Relaxed structures: HfPt6Ga

In HfPt6Ga, a fraction x of the Ga atoms was replaced by Al. Every composition used one cell of 16 atoms with 2 of these sites, and the atoms and the lattice relaxed.

HfPt6Ga (P4/mmm), relaxed in r2SCAN (our DFT code):
{"group": "P4/mmm", "cell": {"a": 3.971, "c": 7.876}, "sites": [["Ga", "1b", 0, 0, 0.5], ["Hf", "1a", 0, 0, 0], ["Pt", "1c", 0.5, 0.5, 0], ["Pt", "1d", 0.5, 0.5, 0.5], ["Pt", "4i", 0, 0.5, 0.2527]]}

HfPt6Ga (P4/mmm), relaxed in PBEsol (our DFT code):
{"group": "P4/mmm", "cell": {"a": 3.948, "c": 7.845}, "sites": [["Ga", "1b", 0, 0, 0.5], ["Hf", "1a", 0, 0, 0], ["Pt", "1c", 0.5, 0.5, 0], ["Pt", "1d", 0.5, 0.5, 0.5], ["Pt", "4i", 0, 0.5, 0.2525]]}

HfPt6Ga (P4/mmm), relaxed in TM (VASP):
{"group": "P4/mmm", "cell": {"a": 3.947, "c": 7.842}, "sites": [["Ga", "1b", 0, 0, 0.5], ["Hf", "1a", 0, 0, 0], ["Pt", "1c", 0.5, 0.5, 0], ["Pt", "1d", 0.5, 0.5, 0.5], ["Pt", "4i", 0, 0.5, 0.2525]]}

HfPt6Ga (P4/mmm), relaxed in r2SCAN+SOC (our DFT code):
{"group": "P4/mmm", "cell": {"a": 3.968, "c": 7.868}, "sites": [["Ga", "1b", 0, 0, 0.5], ["Hf", "1a", 0, 0, 0], ["Pt", "1c", 0.5, 0.5, 0], ["Pt", "1d", 0.5, 0.5, 0.5], ["Pt", "4i", 0, 0.5, 0.2528]]}

HfPt6Ga (P4/mmm), relaxed in HISS (our DFT code):
{"group": "P4/mmm", "cell": {"a": 3.954, "c": 7.83}, "sites": [["Ga", "1b", 0, 0, 0.5], ["Hf", "1a", 0, 0, 0], ["Pt", "1c", 0.5, 0.5, 0], ["Pt", "1d", 0.5, 0.5, 0.5], ["Pt", "4i", 0, 0.5, 0.2532]]}

HfPt6Ga (P4/mmm), relaxed in HSE06 (our DFT code):
{"group": "P4/mmm", "cell": {"a": 3.967, "c": 7.853}, "sites": [["Ga", "1b", 0, 0, 0.5], ["Hf", "1a", 0, 0, 0], ["Pt", "1c", 0.5, 0.5, 0], ["Pt", "1d", 0.5, 0.5, 0.5], ["Pt", "4i", 0, 0.5, 0.2529]]}

Hf2Pt12AlGa (I4/mmm), relaxed in PBEsol (our DFT code):
{"group": "I4/mmm", "cell": {"a": 5.579, "c": 15.669}, "sites": [["Al", "2a", 0, 0, 0], ["Ga", "2b", 0, 0, 0.5], ["Hf", "4e", 0, 0, 0.2494], ["Pt", "4c", 0, 0.5, 0], ["Pt", "4d", 0, 0.5, 0.25], ["Pt", "16m", 0.2493, 0.2493, 0.1232]]}

Hf2Pt12AlGa (I4/mmm), relaxed in TM (VASP):
{"group": "I4/mmm", "cell": {"a": 5.577, "c": 15.662}, "sites": [["Al", "2a", 0, 0, 0], ["Ga", "2b", 0, 0, 0.5], ["Hf", "4e", 0, 0, 0.2494], ["Pt", "4c", 0, 0.5, 0], ["Pt", "4d", 0, 0.5, 0.25], ["Pt", "16m", 0.2493, 0.2493, 0.1232]]}

Hf2Pt12AlGa (I4/mmm), relaxed in r2SCAN+SOC (our DFT code):
{"group": "I4/mmm", "cell": {"a": 5.605, "c": 15.715}, "sites": [["Al", "2a", 0, 0, 0], ["Ga", "2b", 0, 0, 0.5], ["Hf", "4e", 0, 0, 0.2493], ["Pt", "4c", 0, 0.5, 0], ["Pt", "4d", 0, 0.5, 0.25], ["Pt", "16m", 0.2493, 0.2493, 0.123]]}

Hf2Pt12AlGa (I4/mmm), relaxed in HISS (our DFT code):
{"group": "I4/mmm", "cell": {"a": 5.585, "c": 15.641}, "sites": [["Al", "2a", 0, 0, 0], ["Ga", "2b", 0, 0, 0.5], ["Hf", "4e", 0, 0, 0.2493], ["Pt", "4c", 0, 0.5, 0], ["Pt", "4d", 0, 0.5, 0.25], ["Pt", "16m", 0.2493, 0.2493, 0.1228]]}

Hf2Pt12AlGa (I4/mmm), relaxed in HSE06 (our DFT code):
{"group": "I4/mmm", "cell": {"a": 5.605, "c": 15.678}, "sites": [["Al", "2a", 0, 0, 0], ["Ga", "2b", 0, 0, 0.5], ["Hf", "4e", 0, 0, 0.2494], ["Pt", "4c", 0, 0.5, 0], ["Pt", "4d", 0, 0.5, 0.25], ["Pt", "16m", 0.2492, 0.2492, 0.1229]]}

HfPt6Al (P4/mmm), relaxed in r2SCAN (our DFT code):
{"group": "P4/mmm", "cell": {"a": 3.961, "c": 7.858}, "sites": [["Al", "1b", 0, 0, 0.5], ["Hf", "1a", 0, 0, 0], ["Pt", "1c", 0.5, 0.5, 0], ["Pt", "1d", 0.5, 0.5, 0.5], ["Pt", "4i", 0, 0.5, 0.2552]]}

HfPt6Al (P4/mmm), relaxed in PBEsol (our DFT code):
{"group": "P4/mmm", "cell": {"a": 3.94, "c": 7.829}, "sites": [["Al", "1b", 0, 0, 0.5], ["Hf", "1a", 0, 0, 0], ["Pt", "1c", 0.5, 0.5, 0], ["Pt", "1d", 0.5, 0.5, 0.5], ["Pt", "4i", 0, 0.5, 0.2546]]}

HfPt6Al (P4/mmm), relaxed in TM (VASP):
{"group": "P4/mmm", "cell": {"a": 3.938, "c": 7.825}, "sites": [["Al", "1b", 0, 0, 0.5], ["Hf", "1a", 0, 0, 0], ["Pt", "1c", 0.5, 0.5, 0], ["Pt", "1d", 0.5, 0.5, 0.5], ["Pt", "4i", 0, 0.5, 0.2547]]}

HfPt6Al (P4/mmm), relaxed in r2SCAN+SOC (our DFT code):
{"group": "P4/mmm", "cell": {"a": 3.957, "c": 7.852}, "sites": [["Al", "1b", 0, 0, 0.5], ["Hf", "1a", 0, 0, 0], ["Pt", "1c", 0.5, 0.5, 0], ["Pt", "1d", 0.5, 0.5, 0.5], ["Pt", "4i", 0, 0.5, 0.2552]]}

HfPt6Al (P4/mmm), relaxed in HISS (our DFT code):
{"group": "P4/mmm", "cell": {"a": 3.943, "c": 7.817}, "sites": [["Al", "1b", 0, 0, 0.5], ["Hf", "1a", 0, 0, 0], ["Pt", "1c", 0.5, 0.5, 0], ["Pt", "1d", 0.5, 0.5, 0.5], ["Pt", "4i", 0, 0.5, 0.2553]]}

HfPt6Al (P4/mmm), relaxed in HSE06 (our DFT code):
{"group": "P4/mmm", "cell": {"a": 3.957, "c": 7.831}, "sites": [["Al", "1b", 0, 0, 0.5], ["Hf", "1a", 0, 0, 0], ["Pt", "1c", 0.5, 0.5, 0], ["Pt", "1d", 0.5, 0.5, 0.5], ["Pt", "4i", 0, 0.5, 0.2554]]}
